Relaxed structures: Ca2Ga2O5

The amount of Lu in Ca2Ga2O5 was varied, by putting it in place of one Ca atom in cells of 36 and 18 atoms. In each cell the atoms and the lattice relaxed.

Lu substituting for Ca in Ca2Ga2O5 (Ima2), 12.5% Lu, relaxed in r2SCAN:
36
Lattice="-0.0051 -5.5725 -5.3649 -0.0032 5.5707 -5.363 7.3391 2.7865 -2.6759" pbc="T T T"
O 5.281 2.426 -10.933
Ga 7.326 2.788 -10.804
Ca 1.581 0.128 -10.695
Ca 5.732 0.151 -10.733
O 7.191 4.13 -9.409
O 3.667 -2.088 -8.676
O 3.654 3.464 -8.67
O 2.043 0.396 -8.275
O 5.289 5.961 -8.302
O 5.298 0.375 -8.244
Ca 5.703 2.622 -8.056
Ga 7.274 5.599 -8.116
Ca 1.578 2.643 -8.048
Ga 3.656 -0.369 -7.874
Ga 3.661 5.197 -7.907
O 7.117 -1.352 -6.753
O 0.245 4.204 -6.772
O 7.156 4.162 -6.809
O 0.283 -1.307 -6.722
O 3.652 4.868 -6.02
O 3.541 -0.646 -5.945
O 2.053 -3.217 -5.626
O 2.088 2.313 -5.591
O 5.302 2.376 -5.603
Ga 0.021 -2.793 -5.441
Ca 5.727 0.121 -5.383
Lu 1.507 0.187 -5.373
Ga 7.3 2.779 -5.423
Ga 3.638 -2.416 -5.188
Ga 3.681 3.149 -5.197
O 0.287 -1.368 -4.13
O 0.193 4.131 -4.066
O 7.133 4.175 -4.111
O 2.098 0.401 -3.114
Ca 1.59 2.628 -2.701
Ca 5.75 2.664 -2.687

Lu substituting for Ca in Ca2Ga2O5 (Ima2), 12.5% Lu, relaxed in PBEsol:
36
Lattice="-0.0065 -5.5818 -5.3686 -0.0037 5.5786 -5.3652 7.2935 2.7911 -2.6757" pbc="T T T"
O 5.24 2.404 -10.965
Ga 7.277 2.791 -10.804
Ca 1.57 0.13 -10.691
Ca 5.694 0.153 -10.724
O 7.134 4.125 -9.4
O 3.643 -2.103 -8.674
O 3.629 3.46 -8.669
O 2.033 0.418 -8.306
O 5.259 0.4 -8.283
O 5.251 5.992 -8.33
Ga 7.234 5.608 -8.112
Ca 1.565 2.642 -8.039
Ca 5.665 2.622 -8.043
Ga 3.633 -0.372 -7.881
Ga 3.636 5.202 -7.912
O 0.26 4.212 -6.769
O 7.099 4.172 -6.803
O 0.301 -1.304 -6.718
O 7.049 -1.344 -6.743
O 3.632 4.883 -6.016
O 3.522 -0.637 -5.943
O 2.043 -3.246 -5.658
O 2.071 2.306 -5.615
O 5.264 2.355 -5.633
Ga 0.019 -2.798 -5.44
Ca 5.689 0.126 -5.364
Lu 1.494 0.19 -5.37
Ga 7.26 2.783 -5.419
Ga 3.612 -2.418 -5.193
Ga 3.659 3.154 -5.199
O 0.306 -1.373 -4.129
O 0.207 4.133 -4.058
O 7.069 4.175 -4.102
O 2.083 0.421 -3.13
Ca 1.578 2.627 -2.691
Ca 5.714 2.663 -2.671

Lu substituting for Ca in Ca2Ga2O5 (Ima2), 25% Lu, relaxed in r2SCAN:
18
Lattice="-0.0038 0.013 -5.3672 0.0001 -5.55 0.0135 -7.4184 -2.7681 -2.682" pbc="T T T"
O -7.195 -4.028 -6.902
O -3.703 -4.807 -6.01
O -5.356 -2.39 -5.809
O -2.015 -2.399 -5.645
Ca -5.782 -5.681 -5.471
Ca -1.684 -5.659 -5.33
Ga -3.72 -3.069 -5.236
O -7.044 -4.198 -4.154
O -0.255 -4.037 -3.985
O -3.86 -3.41 -3.309
O -2.012 -5.922 -2.83
O -5.387 -6.02 -2.739
Lu -5.867 -2.622 -2.678
Ca -1.662 -2.649 -2.662
Ga -0.031 -0.005 -2.75
Ga -3.717 -5.211 -2.532
O -0.073 -4.332 -1.258
Ga -0.017 -2.764 -0.074

Lu substituting for Ca in Ca2Ga2O5 (Ima2), 25% Lu, relaxed in PBEsol:
18
Lattice="-0.0002 0.009 -5.3748 0.0016 -5.5708 0.0093 -7.3672 -2.7785 -2.6828" pbc="T T T"
O -7.119 -4.037 -6.916
O -3.679 -4.863 -5.991
O -5.307 -2.374 -5.831
O -2.008 -2.386 -5.677
Ca -5.746 -5.716 -5.44
Ca -1.663 -5.695 -5.313
Ga -3.691 -3.102 -5.244
O -6.99 -4.219 -4.165
O -0.25 -4.025 -3.967
O -3.823 -3.413 -3.298
O -2.018 -5.967 -2.905
O -5.325 -6.063 -2.83
Ga -0.027 -5.576 -2.742
Lu -5.818 -2.627 -2.679
Ca -1.654 -2.642 -2.654
Ga -3.689 -5.217 -2.518
O -0.098 -4.378 -1.235
Ga -0.019 -2.773 -0.071
